Relaxed structures: ReTe2

Sheets with different numbers of (001) layers were taken from layered ReTe2, stacked as in the bulk. Each sheet stands free in vacuum, and its atoms and in-plane lattice relaxed.

ReTe2 (P-1), relaxed in HSE06+D3 (VASP):
{"group": "P-1", "cell": {"a": 6.969, "b": 7.094, "c": 7.439, "alpha": 71.33, "beta": 76.9, "gamma": 61.03}, "sites": [["Re", "2i", 0.0118, 0.2969, 0.0039], ["Re", "2i", 0.4238, 0.3212, 0.0116], ["Te", "2i", 0.1118, 0.3609, 0.2922], ["Te", "2i", 0.1672, 0.8489, 0.1836], ["Te", "2i", 0.3395, 0.6812, 0.7455], ["Te", "2i", 0.379, 0.1213, 0.7881]]}

ReTe2 (P-1), relaxed in rVV10 (our DFT code):
{"group": "P-1", "cell": {"a": 7.168, "b": 7.296, "c": 7.494, "alpha": 70.56, "beta": 76.52, "gamma": 60.95}, "sites": [["Re", "2i", 0.011, 0.2985, 0.0036], ["Re", "2i", 0.4236, 0.321, 0.0112], ["Te", "2i", 0.1136, 0.3541, 0.2994], ["Te", "2i", 0.1663, 0.8464, 0.1891], ["Te", "2i", 0.3403, 0.6847, 0.7393], ["Te", "2i", 0.3781, 0.1265, 0.7819]]}

ReTe2 (P-1), relaxed in r2SCAN+D3(BJ) (our DFT code):
{"group": "P-1", "cell": {"a": 7.046, "b": 7.171, "c": 7.435, "alpha": 71.07, "beta": 76.68, "gamma": 60.97}, "sites": [["Re", "2i", 0.0108, 0.2979, 0.0035], ["Re", "2i", 0.4243, 0.3202, 0.0112], ["Te", "2i", 0.1131, 0.3577, 0.2946], ["Te", "2i", 0.1661, 0.8491, 0.1861], ["Te", "2i", 0.3409, 0.6812, 0.7434], ["Te", "2i", 0.3783, 0.1237, 0.7853]]}

A sheet of ReTe2 (P-1), 1 layer, relaxed in HSE06+D3 (VASP):
12
Lattice="6.962 0.0054 0 -3.4362 6.2107 0 0 0 17.2158" pbc="T T F"
Te 4.451 2.782 6.554
Te 0.84 2.442 6.821
Te -0.739 5.836 7.114
Te 2.571 5.607 7.314
Re 2.892 2.019 8.524
Re 5.852 1.857 8.577
Re -2.326 4.359 8.638
Re 0.634 4.197 8.692
Te 0.955 0.609 9.901
Te 4.265 0.38 10.101
Te 2.686 3.774 10.395
Te -0.925 3.434 10.662

A sheet of ReTe2 (P-1), 1 layer, relaxed in rVV10 (our DFT code):
12
Lattice="7.1385 -0.0007 0 -3.5288 6.3724 0 0 0 17.2158" pbc="T T F"
Te 4.556 2.837 6.497
Te 0.865 2.506 6.774
Te -0.766 5.976 7.064
Te 2.635 5.751 7.269
Re 2.967 2.064 8.526
Re 5.999 1.909 8.578
Re -2.39 4.463 8.638
Re 0.642 4.308 8.69
Te 0.974 0.62 9.947
Te 4.375 0.396 10.152
Te 2.745 3.866 10.442
Te -0.946 3.534 10.718

A sheet of ReTe2 (P-1), 1 layer, relaxed in r2SCAN+D3(BJ) (our DFT code):
12
Lattice="7.0353 0.0013 0 -3.476 6.2772 0 0 0 17.2158" pbc="T T F"
Te 4.491 2.795 6.542
Te 0.852 2.472 6.811
Te -0.754 5.888 7.097
Te 2.597 5.67 7.298
Re 2.922 2.029 8.527
Re 5.916 1.878 8.579
Re -2.357 4.4 8.637
Re 0.637 4.249 8.689
Te 0.962 0.609 9.918
Te 4.313 0.39 10.119
Te 2.707 3.806 10.405
Te -0.932 3.483 10.674

A sheet of ReTe2 (P-1), 2 layers, relaxed in HSE06+D3 (VASP):
24
Lattice="6.9645 0.0053 0 -3.4375 6.2075 0 0 0 24.2561" pbc="T T F"
Te 4.456 2.796 6.553
Te 0.844 2.455 6.819
Te -0.735 5.848 7.11
Te 2.576 5.62 7.31
Re 2.896 2.034 8.523
Re 5.858 1.872 8.576
Re -2.324 4.374 8.635
Re 0.64 4.21 8.689
Te 0.959 0.627 9.893
Te 4.27 0.392 10.092
Te 2.692 3.79 10.395
Te -0.922 3.457 10.66
Te 6.146 0.925 13.596
Te 2.532 0.592 13.861
Te 0.953 3.99 14.164
Te 4.264 3.755 14.363
Re 0.582 0.003 15.621
Re 4.584 0.172 15.568
Re 2.328 2.348 15.733
Re -0.635 2.51 15.68
Te -0.79 4.97 16.946
Te 2.521 4.742 17.146
Te 4.379 1.927 17.437
Te 0.767 1.587 17.703

A sheet of ReTe2 (P-1), 2 layers, relaxed in rVV10 (our DFT code):
24
Lattice="7.1528 -0.0004 0 -3.5356 6.3743 0 0 0 24.2561" pbc="T T F"
Te 4.566 2.869 6.493
Te 0.867 2.537 6.768
Te -0.765 6.006 7.054
Te 2.642 5.785 7.26
Re 2.972 2.098 8.519
Re 6.013 1.943 8.572
Re -2.394 4.498 8.629
Re 0.648 4.34 8.682
Te 0.978 0.656 9.93
Te 4.383 0.425 10.133
Te 2.753 3.903 10.439
Te -0.948 3.581 10.713
Te 6.309 0.913 13.543
Te 2.608 0.591 13.817
Te 0.978 4.069 14.123
Te 4.383 3.838 14.326
Re 4.713 0.154 15.574
Re -2.934 6.371 15.627
Re 2.389 2.395 15.737
Re -0.652 2.551 15.684
Te -0.817 5.083 16.996
Te 2.59 4.862 17.202
Te 4.494 1.957 17.488
Te 0.795 1.625 17.763

A sheet of ReTe2 (P-1), 2 layers, relaxed in r2SCAN+D3(BJ) (our DFT code):
24
Lattice="7.0405 0.0014 0 -3.4785 6.2725 0 0 0 24.2561" pbc="T T F"
Te 4.497 2.817 6.556
Te 0.856 2.492 6.825
Te -0.751 5.906 7.108
Te 2.602 5.69 7.31
Re 2.926 2.054 8.539
Re 5.924 1.902 8.593
Re -2.356 4.422 8.648
Re 0.643 4.269 8.701
Te 0.966 0.635 9.922
Te 4.318 0.411 10.121
Te 2.714 3.831 10.42
Te -0.931 3.515 10.688
Te 6.209 0.909 13.568
Te 2.564 0.593 13.836
Te 0.96 4.013 14.135
Te 4.312 3.789 14.334
Re 0.594 0 15.608
Re 4.635 0.155 15.555
Re 2.352 2.37 15.717
Re -0.646 2.522 15.663
Te -0.803 5.007 16.946
Te 2.55 4.79 17.148
Te 4.422 1.932 17.431
Te 0.781 1.607 17.7
